Crystal record: VNiPtSi3 (I212121)

This crystal was built from VNi2Si3 (P-4m2; itself made from NiSi2 by substitution) by replacing 50% of the Ni by Pt in an ordered pattern.

Method
VASP relaxed the cell in r2SCAN, with PBE PAW potentials (Si, V_sv, Ni, Pt), a 500 eV cutoff, Gaussian smearing of 0.1 eV. A copy was also relaxed with PBEsol (GPAW) and the machine-learned potential PET-OMat-S.

Computing times, on virtual CPUs of a shared Intel Xeon server
Method | k-points | One run
r2SCAN (VASP) | 6×6×6 | not given
r2SCAN (GPAW) | 6×6×6 | 19 min on 8 CPUs
PBEsol (GPAW) | 6×6×6 | 4.8 min on 8 CPUs
PET-OMat-S | n/a | under 1 s on 1 CPU
PBEsol+DMFT (w2dynamics) | 6×6×6 | not given
One run is the wall time to compute the 12-atom cell from scratch, at fixed geometry with those k-points, plus any analysis of its bands, orbitals and charges, which differs between methods. DMFT's k-points and times are for primitive cells, which can have fewer atoms, and one run covers its bands and all the iterations of its loop.

r2SCAN tends to overstate a metal's moments. Bulk VNiPtSi3 was computed with parallel spins. At its relaxed geometry under PBEsol, one antiparallel start ends within 15 meV per magnetic atom, so the true order is left open. That test may not hold for r2SCAN, which finds much larger moments.

Structure
data_VNiPtSi3
_symmetry_space_group_name_H-M 'I212121'
_symmetry_Int_Tables_number 24
_cell_length_a 5.562
_cell_length_b 5.629
_cell_length_c 11.23
_cell_angle_alpha 90
_cell_angle_beta 90
_cell_angle_gamma 90
loop_
_atom_site_label
_atom_site_fract_x
_atom_site_fract_y
_atom_site_fract_z
Si1 0.25 0.9794 0
Si2 0.2343 0 0.25
Si3 0.7689 0 0.25
V1 0.25 0.5206 0
Pt1 0 0.25 0.8742
Ni1 0 0.25 0.37

Properties
Formation energy (eV/atom): r2SCAN gives −0.403, PBEsol gives −0.411, PET-OMat-S gives −0.394
Spin moment per atom (μB): r2SCAN gives 0.16, PBEsol gives 0.10
Volume per atom (Å³): r2SCAN gives 14.65, PBEsol gives 14.63, PET-OMat-S gives 14.91
Bulk modulus (GPa): PET-OMat-S gives 157

It has no band gap in r2SCAN, and the states at the Fermi level are mainly V d. Dynamical mean-field theory (PBEsol+DMFT in w2dynamics; U = 8.5 eV and J = 0.93 eV on Ni d; U = 4.9 eV and J = 0.64 eV on V d) describes the paramagnet at 600 K. Such results depend on U and J. The paramagnet is a Fermi liquid. It has a mass enhancement of 1.5 and unscreened d moments of up to 0.7 μB.

Stability
At 0 K, PET-OMat-S finds no imaginary vibration at the zone centre. Its r2SCAN energy of mixing from VNi2Si3 and VPt2Si3 in the P-4m2 structure is +8 meV/atom.